Relaxed structures: In4P2AsSb

A uniaxial stress strained In4P2AsSb along [010]. Positive strain is tensile. Indices refer to the conventional cell of the ordered crystal (Pmm2). On the tetragonal axes of the simpler crystal in which P and As aren't told apart, [010] is of the type <100>. The atoms and the rest of the lattice relaxed, so that the only stress is the imposed one.

In4P2AsSb (Pmm2), relaxed in r2SCAN+rVV10 (VASP):
{"group": "Pmm2", "cell": {"a": 4.314, "b": 4.314, "c": 12.16}, "sites": [["As", "1b", 0, 0.5, 0.6115], ["In", "1a", 0, 0, 0.022], ["In", "1a", 0, 0, 0.4868], ["In", "1d", 0.5, 0.5, 0.2548], ["In", "1d", 0.5, 0.5, 0.7363], ["P", "1b", 0, 0.5, 0.1387], ["P", "1c", 0.5, 0, 0.3707], ["Sb", "1c", 0.5, 0, 0.8791]]}

In4P2AsSb (Pmm2), relaxed in PBE+D4 (CP2K):
{"group": "Pmm2", "cell": {"a": 4.336, "b": 4.341, "c": 12.236}, "sites": [["As", "1c", 0.5, 0, 0.3886], ["In", "1a", 0, 0, 0.5136], ["In", "1a", 0, 0, 0.9775], ["In", "1d", 0.5, 0.5, 0.2639], ["In", "1d", 0.5, 0.5, 0.7453], ["P", "1b", 0, 0.5, 0.6294], ["P", "1c", 0.5, 0, 0.8611], ["Sb", "1b", 0, 0.5, 0.1205]]}

In4P2AsSb (Pmm2), +0.75% uniaxial strain along [010], relaxed in PBE (VASP):
{"group": "Pmm2", "cell": {"a": 4.371, "b": 4.408, "c": 12.321}, "sites": [["As", "1b", 0, 0.5, 0.611], ["In", "1a", 0, 0, 0.0229], ["In", "1a", 0, 0, 0.4866], ["In", "1d", 0.5, 0.5, 0.2552], ["In", "1d", 0.5, 0.5, 0.7369], ["P", "1b", 0, 0.5, 0.1384], ["P", "1c", 0.5, 0, 0.3701], ["Sb", "1c", 0.5, 0, 0.8789]]}

In4P2AsSb (Pmm2), +0.75% uniaxial strain along [010], relaxed in PBE+D4 (CP2K):
{"group": "Pmm2", "cell": {"a": 4.334, "b": 4.369, "c": 12.193}, "sites": [["As", "1b", 0, 0.5, 0.6109], ["In", "1a", 0, 0, 0.0232], ["In", "1a", 0, 0, 0.4866], ["In", "1d", 0.5, 0.5, 0.2551], ["In", "1d", 0.5, 0.5, 0.7366], ["P", "1b", 0, 0.5, 0.1385], ["P", "1c", 0.5, 0, 0.3701], ["Sb", "1c", 0.5, 0, 0.879]]}

In4P2AsSb (Pmm2), +1.5% uniaxial strain along [010], relaxed in PBE (VASP):
{"group": "Pmm2", "cell": {"a": 4.371, "b": 4.441, "c": 12.273}, "sites": [["As", "1b", 0, 0.5, 0.6106], ["In", "1a", 0, 0, 0.0233], ["In", "1a", 0, 0, 0.4868], ["In", "1d", 0.5, 0.5, 0.2555], ["In", "1d", 0.5, 0.5, 0.7371], ["P", "1b", 0, 0.5, 0.1383], ["P", "1c", 0.5, 0, 0.3698], ["Sb", "1c", 0.5, 0, 0.8786]]}

In4P2AsSb (Pmm2), +1.5% uniaxial strain along [010], relaxed in PBE+D4 (CP2K):
{"group": "Pmm2", "cell": {"a": 4.334, "b": 4.401, "c": 12.14}, "sites": [["As", "1b", 0, 0.5, 0.6104], ["In", "1a", 0, 0, 0.0237], ["In", "1a", 0, 0, 0.4868], ["In", "1d", 0.5, 0.5, 0.2554], ["In", "1d", 0.5, 0.5, 0.7369], ["P", "1b", 0, 0.5, 0.1384], ["P", "1c", 0.5, 0, 0.3697], ["Sb", "1c", 0.5, 0, 0.8787]]}

In4P2AsSb (Pmm2), +2.25% uniaxial strain along [010], relaxed in PBE (VASP):
{"group": "Pmm2", "cell": {"a": 4.371, "b": 4.474, "c": 12.223}, "sites": [["As", "1b", 0, 0.5, 0.6102], ["In", "1a", 0, 0, 0.0237], ["In", "1a", 0, 0, 0.487], ["In", "1d", 0.5, 0.5, 0.2558], ["In", "1d", 0.5, 0.5, 0.7374], ["P", "1b", 0, 0.5, 0.1381], ["P", "1c", 0.5, 0, 0.3695], ["Sb", "1c", 0.5, 0, 0.8783]]}

In4P2AsSb (Pmm2), +2.25% uniaxial strain along [010], relaxed in r2SCAN+rVV10 (VASP):
{"group": "Pmm2", "cell": {"a": 4.314, "b": 4.411, "c": 12.001}, "sites": [["As", "1b", 0, 0.5, 0.6102], ["In", "1a", 0, 0, 0.0234], ["In", "1a", 0, 0, 0.4874], ["In", "1d", 0.5, 0.5, 0.2558], ["In", "1d", 0.5, 0.5, 0.7371], ["P", "1b", 0, 0.5, 0.1381], ["P", "1c", 0.5, 0, 0.3697], ["Sb", "1c", 0.5, 0, 0.8782]]}

In4P2AsSb (Pmm2), +2.25% uniaxial strain along [010], relaxed in PBE+D4 (CP2K):
{"group": "Pmm2", "cell": {"a": 4.334, "b": 4.434, "c": 12.086}, "sites": [["As", "1b", 0, 0.5, 0.6099], ["In", "1a", 0, 0, 0.0243], ["In", "1a", 0, 0, 0.4869], ["In", "1d", 0.5, 0.5, 0.2558], ["In", "1d", 0.5, 0.5, 0.7372], ["P", "1b", 0, 0.5, 0.1382], ["P", "1c", 0.5, 0, 0.3692], ["Sb", "1c", 0.5, 0, 0.8784]]}

In4P2AsSb (Pmm2), +2.25% uniaxial strain along [010], other dimensions held, relaxed in PBE (VASP):
{"group": "Pmm2", "cell": {"a": 4.376, "b": 4.474, "c": 12.363}, "sites": [["As", "1b", 0, 0.5, 0.6105], ["In", "1a", 0, 0, 0.0233], ["In", "1a", 0, 0, 0.4871], ["In", "1d", 0.5, 0.5, 0.2556], ["In", "1d", 0.5, 0.5, 0.7375], ["P", "1b", 0, 0.5, 0.138], ["P", "1c", 0.5, 0, 0.3696], ["Sb", "1c", 0.5, 0, 0.8784]]}

In4P2AsSb (Pmm2), +2.25% uniaxial strain along [010], other dimensions held, relaxed in PBE+D4 (CP2K):
{"group": "Pmm2", "cell": {"a": 4.341, "b": 4.434, "c": 12.236}, "sites": [["As", "1b", 0, 0.5, 0.6103], ["In", "1a", 0, 0, 0.0238], ["In", "1a", 0, 0, 0.487], ["In", "1d", 0.5, 0.5, 0.2556], ["In", "1d", 0.5, 0.5, 0.7373], ["P", "1b", 0, 0.5, 0.1381], ["P", "1c", 0.5, 0, 0.3694], ["Sb", "1c", 0.5, 0, 0.8785]]}
